Relaxed structures: LaZnSi

Films of LaZnSi with (110) faces were cut to different thicknesses. Each has the bulk's composition, and bare surfaces. Indices refer to the conventional cell of the ordered crystal (I41md). The in-plane lattice was held at the bulk's, and all atoms relaxed.

The (110) surface of LaZnSi (I41md), 4.5 Å film, relaxed in r2SCAN:
9
Lattice="7.9385 -0.0182 0 -2.304 5.6104 0 0 0 15.9882" pbc="T T F"
La 2.951 2.652 6.414
Si 5.057 0.468 6.66
Zn 0.662 4.888 6.912
Si 1.137 0.467 7.994
La 6.66 2.735 7.994
Zn 4.521 5.135 7.994
Zn 1.602 2.598 9.076
Si 3.926 3.221 9.328
La 3.963 0.187 9.574

The (110) surface of LaZnSi (I41md), 4.5 Å film, relaxed in PBEsol:
9
Lattice="7.8656 -0.0002 0 -2.2704 5.5285 0 0 0 15.9882" pbc="T T F"
La 2.948 2.609 6.42
Si 5.008 0.474 6.668
Zn 0.69 4.76 6.969
Si 1.136 0.466 7.994
La 6.578 2.701 7.994
Zn 4.498 5.078 7.994
Zn 1.566 2.627 9.019
Si 3.895 3.183 9.32
La 3.931 0.216 9.569

The (110) surface of LaZnSi (I41md), 6.0 Å film, relaxed in r2SCAN:
12
Lattice="7.9385 -0.0182 0 -2.304 5.6104 0 0 0 17.4823" pbc="T T F"
Si 5.047 0.481 6.538
La 2.887 2.712 6.615
Zn 0.705 5.04 6.913
La 6.71 2.779 7.744
Si 1.12 0.491 8.024
Zn 4.406 5.266 8.064
Zn 1.589 2.47 9.419
Si 3.938 3.287 9.458
La 1.589 5.593 9.739
Zn 5.826 2.226 10.569
Si -0.074 3.295 10.944
La -2.234 5.526 10.867

The (110) surface of LaZnSi (I41md), 6.0 Å film, relaxed in PBEsol:
12
Lattice="7.8656 -0.0002 0 -2.2704 5.5285 0 0 0 17.4823" pbc="T T F"
Si 5.002 0.495 6.575
La 2.873 2.683 6.635
Zn 0.706 4.955 6.919
La 6.65 2.767 7.75
Si 1.114 0.476 8.037
Zn 4.376 5.21 8.093
Zn 1.578 2.446 9.389
Si 3.912 3.241 9.445
La 3.853 0.003 9.733
Zn 5.774 2.19 10.563
La -2.195 5.447 10.848
Si -0.066 3.259 10.907

The (110) surface of LaZnSi (I41md), 7.5 Å film, relaxed in r2SCAN:
15
Lattice="7.9385 -0.0182 0 -2.304 5.6104 0 0 0 18.9764" pbc="T T F"
Si 5.077 0.482 6.504
La 2.926 2.718 6.544
Zn 0.635 5.042 6.772
Si 1.094 0.51 7.944
La 6.74 2.74 7.994
Zn 4.462 5.197 7.985
Zn 1.669 2.325 9.488
Si 3.941 3.258 9.488
La 1.646 5.593 9.488
La 7.873 -0.017 10.982
Zn 5.675 2.244 10.991
Si -0.015 3.211 11.033
Zn 0.539 5.275 12.204
La 2.84 2.928 12.432
Si 5.102 0.42 12.472

The (110) surface of LaZnSi (I41md), 7.5 Å film, relaxed in PBEsol:
15
Lattice="7.8656 -0.0002 0 -2.2704 5.5285 0 0 0 18.9764" pbc="T T F"
Si 5.032 0.507 6.547
La 2.911 2.686 6.584
Zn 0.641 4.951 6.791
Si 1.089 0.493 7.976
La 6.682 2.718 8.022
Zn 4.438 5.12 7.995
Zn 1.659 2.297 9.488
Si 3.91 3.221 9.488
La 1.648 5.522 9.488
Zn 5.62 2.241 10.982
Si -0.014 3.179 11.001
La 5.528 5.527 10.955
Zn 0.53 5.221 12.185
Si 5.071 0.411 12.43
La 2.823 2.899 12.393
